Crystal record: Li2CoTiO4 (C2/m)

The starting structure is that of LiCoO2 (R-3m), with half of the Co replaced by Ti in one ordered arrangement.

The geometry is from PBE (our DFT code, 420 eV cutoff) under symmetry constraints. Single-point runs followed with the hybrid HSE06 (our DFT code). Values from the machine-learned potential CHGNet 0.3.0 follow a separate relaxation.

Computing times, on virtual CPUs of a shared Intel Xeon (Granite Rapids) server
Method | k-points | One run
PBE (our DFT code) | 10×10×6 | 37 s on 8 CPUs
r2SCAN (our DFT code) | 10×10×6 | 85 s on 4 CPUs
HSE06 (our DFT code) | 6×6×3 | 8.3 min on 1 CPU
CHGNet 0.3.0 | n/a | under 1 s on 1 CPU
One run is the wall time to compute the 8-atom cell from scratch, at fixed geometry with those k-points, plus any analysis of its bands, orbitals and charges, which differs between methods.

Bulk Li2CoTiO4 was computed with parallel spins. At its relaxed geometry under PBE, the lower of two antiparallel starts ends within 15 meV per magnetic atom, so the true order is left open.

data_Li2CoTiO4
_symmetry_space_group_name_H-M 'C2/m'
_symmetry_Int_Tables_number 12
_cell_length_a 9.898
_cell_length_b 2.942
_cell_length_c 5.118
_cell_angle_alpha 90
_cell_angle_beta 100.08
_cell_angle_gamma 90
loop_
_atom_site_label
_atom_site_fract_x
_atom_site_fract_y
_atom_site_fract_z
Li1 0.2501 0 0.2362
O1 0.1167 0 0.859
O2 0.3848 0 0.6056
Ti1 0 0 0.5
Co1 0 0.5 0

Li has 6 O at 2.09 to 2.23 Å; Ti has 6 O at 1.99 Å; Co has 6 O at 2.08 to 2.14 Å.

Property | Method and value
Band gap (eV) | PBE gives 0.03, HSE06 gives 2.50
Formation energy (eV/atom) | PBE gives −2.104
Spin moment per atom (μB) | PBE gives 0.38, HSE06 gives 0.38
Volume per atom (Å³) | PBE gives 9.17, CHGNet 0.3.0 gives 9.36
Bulk modulus (GPa) | PBE gives 117, CHGNet 0.3.0 gives 86
Shear modulus (GPa) | PBE gives 61, CHGNet 0.3.0 gives 28

The PBE gap is so narrow that the bands may be crossed or inverted. In Quantum ESPRESSO, PBE converged to another spin state.

At 0 K, PBE finds it unstable, with imaginary vibration at the zone centre (down to 74i cm⁻¹).